Relaxed structures: Mg2CdZnO4

In Mg2CdZnO4, one Zn atom in 4 was replaced by Al or Ga. All runs used one cell of 32 atoms, in which the atoms and the lattice relaxed.

Al substituting for Zn in Mg2CdZnO4 (P4mm), 1 in 4, spin-polarized, relaxed in PBE (VASP):
{"group": "I4mm", "cell": {"a": 6.112, "c": 19.364}, "sites": [["Al", "2a", 0, 0, 0.025], ["Cd", "8c", 0.2485, 0.2485, 0.3831], ["Mg", "2a", 0, 0, 0.2462], ["Mg", "2a", 0, 0, 0.7502], ["Mg", "4b", 0, 0.5, 0.2461], ["Mg", "8c", 0.2475, 0.2475, 0.6307], ["O", "2a", 0, 0, 0.1197], ["O", "2a", 0, 0, 0.3514], ["O", "2a", 0, 0, 0.6163], ["O", "2a", 0, 0, 0.8563], ["O", "4b", 0, 0.5, 0.1241], ["O", "4b", 0, 0.5, 0.3536], ["O", "8c", 0.222, 0.222, 0.0111], ["O", "8c", 0.2488, 0.2488, 0.7338], ["Zn", "2a", 0, 0, 0.5133], ["Zn", "4b", 0, 0.5, 0.0195]]}

Ga substituting for Zn in Mg2CdZnO4 (P4mm), 1 in 4, relaxed in PBE (VASP):
{"group": "I4mm", "cell": {"a": 6.139, "c": 19.326}, "sites": [["Cd", "8c", 0.2496, 0.2496, 0.381], ["Ga", "2a", 0, 0, 0.0211], ["Mg", "2a", 0, 0, 0.2473], ["Mg", "2a", 0, 0, 0.748], ["Mg", "4b", 0, 0.5, 0.2462], ["Mg", "8c", 0.2477, 0.2477, 0.6313], ["O", "2a", 0, 0, 0.1214], ["O", "2a", 0, 0, 0.3535], ["O", "2a", 0, 0, 0.6211], ["O", "2a", 0, 0, 0.8544], ["O", "4b", 0, 0.5, 0.1245], ["O", "4b", 0, 0.5, 0.3539], ["O", "8c", 0.2359, 0.2359, 0.0102], ["O", "8c", 0.25, 0.25, 0.7347], ["Zn", "2a", 0, 0, 0.5166], ["Zn", "4b", 0, 0.5, 0.0193]]}
